Relaxed structures: Ga2Al2AsSb3

The amount of Sn in Ga2Al2AsSb3 was varied, by putting it in place of one Sb atom (site 3 of 3) in cells of 32 and 16 atoms. In each cell the atoms and the lattice relaxed.

Sn substituting for Sb (site 3 of 3) in Ga2Al2AsSb3 (R3m), 8.33% Sn, relaxed in PBEsol (VASP):
{"group": "R3m", "cell": {"a": 8.522, "c": 41.98}, "sites": [["Al", "3a", 0, 0, 0.5012], ["Al", "3a", 0, 0, 0.9962], ["Al", "9b", 0.1668, 0.3335, 0.3295], ["Al", "9b", 0.1678, 0.3355, 0.834], ["As", "3a", 0, 0, 0.9375], ["As", "9b", 0.0008, 0.5004, 0.9378], ["Ga", "3a", 0, 0, 0.2523], ["Ga", "3a", 0, 0, 0.7477], ["Ga", "9b", 0.0002, 0.5001, 0.7485], ["Ga", "9b", 0.0016, 0.5008, 0.254], ["Sb", "3a", 0, 0, 0.4375], ["Sb", "3a", 0, 0, 0.6854], ["Sb", "9b", 0.0018, 0.5009, 0.4373], ["Sb", "9b", 0.1667, 0.3334, 0.019], ["Sb", "9b", 0.1672, 0.3345, 0.5238], ["Sn", "3a", 0, 0, 0.1904]]}

Sn substituting for Sb (site 3 of 3) in Ga2Al2AsSb3 (R3m), 16.7% Sn, relaxed in PBEsol (VASP):
16
Lattice="-2.1222 -3.6757 0 -2.1222 3.6757 0 0 2.4505 -28.2058" pbc="T T T"
Sb -2.122 1.225 -27.34
Ga -2.122 1.225 -24.716
Sb -2.122 3.676 -23.769
Al -2.122 3.676 -21.103
Sb -2.122 -1.225 -20.153
Ga -2.122 -1.225 -17.499
As -2.122 1.225 -16.778
Al -2.122 1.225 -14.316
Sb -2.122 3.676 -13.353
Ga -2.122 3.676 -10.713
Sb -2.122 -1.225 -9.76
Al -2.122 -1.225 -7.099
Sn -2.122 1.225 -5.975
Ga -2.122 1.225 -3.337
As -2.122 3.676 -2.565
Al -2.122 3.676 -0.119
